Trigonal NbV2SiC4 from first principles

This crystal was derived from NbMo2SiC4 (P3m1; itself made from SiC by substitution) by replacing Mo by V.

Our DFT code relaxed the cell in r2SCAN, with our DFT code's soft PAW datasets, plane waves to 500 eV, Gaussian smearing of 0.1 eV. A copy was also relaxed with the hybrid HSE06 (our DFT code), PBEsol (our DFT code) and the machine-learned potential MACE-MPA-0.

Computing times, on virtual CPUs of a shared AMD EPYC server
Method | k-points | One run
r2SCAN (our DFT code) | 13×13×3 | 37 s on 1 CPU
PBEsol (our DFT code) | 13×13×3 | 22 s on 1 CPU
v2-sregTM (VASP) | 13×13×3 | not given
LAK (VASP) | 13×13×3 | not given
HSE06 (our DFT code) | 11×11×3 | 44 s on 4 CPUs
MACE-MPA-0 | n/a | under 1 s on 1 CPU
One run is the wall time to compute the 8-atom cell from scratch, at fixed geometry with those k-points, plus any analysis of its bands, orbitals and charges, which differs between methods.

The formation energy's elemental references include diamond-cubic C. HSE06 tends to make a metal's bands too wide and its moments too large, so a GGA is often nearer to measurement. The density of states is a broadened average over interpolated bands, and can be 20% or more from the value at the Fermi level itself.

data_NbV2SiC4
_symmetry_space_group_name_H-M 'P3m1'
_symmetry_Int_Tables_number 156
_cell_length_a 3.188
_cell_length_b 3.188
_cell_length_c 10.693
_cell_angle_alpha 90
_cell_angle_beta 90
_cell_angle_gamma 120
loop_
_atom_site_label
_atom_site_fract_x
_atom_site_fract_y
_atom_site_fract_z
C1 0 0 0.7376
C2 0.6667 0.3333 0.2494
C3 0.3333 0.6667 0.4952
C4 0.3333 0.6667 0.019
Si1 0.3333 0.6667 0.1993
Nb1 0 0 0.9313
V1 0.6667 0.3333 0.4395
V2 0.3333 0.6667 0.6806

At 0 K, r2SCAN finds no imaginary vibration at the zone centre.

Property | r2SCAN | HSE06 | PBEsol | MACE-MPA-0
Formation energy (eV/atom) | −0.043 | 0.024 | 0.098 | 0.028
Volume per atom (Å³) | 11.77 | 11.58 | 11.59 | 11.87
Bulk modulus (GPa) | n/a | n/a | 212 | 156
Density of states at E_F (states/eV per atom) | 0.58 | 0.41 | 0.61 | n/a
Shear modulus (GPa) | n/a | n/a | 78 | 46
Debye temperature from elasticity (K) | n/a | n/a | 591 | 456
Highest phonon at Γ (cm⁻¹) | 749 | 766 | 740 | 655

It has no band gap in r2SCAN, and the states at the Fermi level are mainly V d. It has none in HSE06 either.